Crystal record: CaGd3Si8 (R32)

The starting structure is that of Sr3CaSi8 (R32), with Sr replaced by Gd.

VASP relaxed the atoms and the lattice in PBE+U, with PBE PAW potentials (Si, Ca_pv, Gd), a 520 eV cutoff, Gaussian smearing of 0.1 eV, U = 6 eV on Gd f and 4×4×4 k-points along the computed cell's own vectors. The spins are collinear and spin–orbit coupling is left out, so no moment has an orbital part. An atom's moment is the part within a sphere round it, so the atoms' moments needn't add up to the cell's. In a test, a search of spin orders like the one below ended with antiparallel spins for three in four known antiferromagnets, and with parallel ones for seven in eight ferromagnets.

Computing times, on virtual CPUs of a shared Intel Xeon server
Method | k-points | Work | Runs | Total CPU time
PBE+U (VASP) | 4×4×4 | 1 cell of 12 atoms, relaxed | 8 | 13 h
A total includes any relaxation, mostly from another method's geometry, and further runs for band edges, spin states, other properties or references, whose cells and meshes can differ.

A machine-learned potential finds that the relaxed structure, once disturbed, distorts and gains about 38 meV per atom or more. The PBE+U formation energy is against the pure elements, each relaxed by the same method, and has no fitted corrections. In a test on known compounds, such values lay typically 0.05 eV per atom from measured enthalpies, and over 0.18 in one case of ten. It doesn't show whether the crystal is stable against other compounds.

Net spin moment of the 12-atom cell: PBE+U gives 22.92 μB
Formation energy: PBE+U gives −0.340 eV/atom
Volume: PBE+U gives 20.96 Å³ per atom

In PBE+U the state given has parallel spins, and no gap or one of under 0.1 eV. Its spins started with sizes of 7 μB on Gd. The crystal was first relaxed from a start with parallel spins, and two other patterns of signs were then tried at that geometry. The first state is the one given. The nearest other had antiparallel spins that cancel, and lay 20 meV per atom of Gd above it. An order that wasn't tried may lie lower. The relaxation kept the symmetry of the atoms and their starting spins. Any distortions of under 0.02 Å were then averaged out.

The crystal is trigonal (R32). Its 12-atom cell in extended XYZ format, in Å:
12
Lattice="4.4675 2.5793 3.637 -4.4675 2.5793 3.637 0 -5.1587 3.637" pbc="T T T"
Si 0 0 2.117
Si -2.889 -0.92 4.743
Si 2.242 -2.042 4.743
Si 0.647 2.962 4.743
Si 0 0 8.794
Si 2.242 2.042 6.168
Si 0.647 -2.962 6.168
Si -2.889 0.92 6.168
Ca 0 0 5.455
Gd 3.352 0.647 3.637
Gd -2.237 2.579 3.637
Gd -1.115 -3.227 3.637

Spin moments in μB, in the same order of atoms:
PBE+U: −0.02 −0.01 −0.01 −0.01 −0.02 −0.01 −0.01 −0.01 0.06 7.04 7.04 7.04